Computed properties of B2Al2PAs3 (Cm)

This crystal was built from Ga2Al2PAs3 (Cm; itself made from AlAs by substitution) by replacing Ga by B.

Method
The geometry is from r2SCAN (our DFT code, 500 eV cutoff) under symmetry constraints. Single-point runs followed with the hybrid HSE06 (our DFT code). Values from PBEsol (our DFT code) follow a separate relaxation.

Computing times, on virtual CPUs of a shared AMD EPYC server
Method | k-points | One run
r2SCAN (our DFT code) | 7×5×7 | 63 s on 1 CPU
PBEsol (our DFT code) | 7×5×7 | 41 s on 1 CPU
r2SCAN+D3(BJ) (our DFT code) | 7×5×7 | 53 s on 1 CPU
mTASK (VASP) | 7×5×7 | not given
HSE06 (our DFT code) | 4×3×4 | 54 s on 1 CPU
N12-SX (VASP) | 4×3×4 | not given
One run is the wall time to compute the 8-atom cell from scratch, at fixed geometry with those k-points, plus any analysis of its bands, orbitals and charges, which differs between methods.

The formation energy's elemental references include orthorhombic P. The hardness isn't simulated, but is estimated as 0.151 times the shear modulus, by Teter's empirical rule. In tests on known covalent crystals, that was typically within 20% of the measured hardness, and at times 50% off. It leaves out the hardening of real samples by alloying, dopants and other defects.

Structure
The crystal is monoclinic, Cm (No. 8), with a = 13.847 Å, b = 3.640 Å, c = 6.303 Å, β = 117.1°. Its sites are Al 2a (0.7485, 0, 0.074), 2a (0.2514, 0, 0.592); P 2a (0.1693, 0, 0.836); B 2a (0.5033, 0, 0.170), 2a (0.0074, 0, 0.674); As 2a (0.6717, 0, 0.338), 2a (0.9491, 0, 0.282), 2a (0.4514, 0, 0.785).

Properties
Property | Method and value
Band gap (eV) | r2SCAN gives 0.73, HSE06 gives 1.13, PBEsol gives 0.30
Formation energy (eV/atom) | r2SCAN gives −0.174, PBEsol gives −0.062
Volume per atom (Å³) | r2SCAN gives 17.68, PBEsol gives 17.47
Bulk modulus (GPa) | PBEsol gives 95
Vickers hardness estimate (GPa) | PBEsol gives 9.5
Harmonic-mean hole mass (m_e) | r2SCAN gives 0.31, PBEsol gives 0.31

In r2SCAN the gap is indirect; the valence edge is mainly As p and P p. The cohesive energies that follow leave out zero-point motion and spin-orbit coupling. Auxiliary-field quantum Monte Carlo (AFQMC, in our DFT code with VASP) gives a cohesive energy of 4.15 ± 0.05 eV/atom at the r2SCAN geometry, while PBEsol gives 4.45, r2SCAN gives 4.12, Hartree-Fock gives 2.39 and the RPA on Hartree-Fock's orbitals gives 3.76.

Stability
At 0 K, r2SCAN finds no imaginary vibration at the zone centre.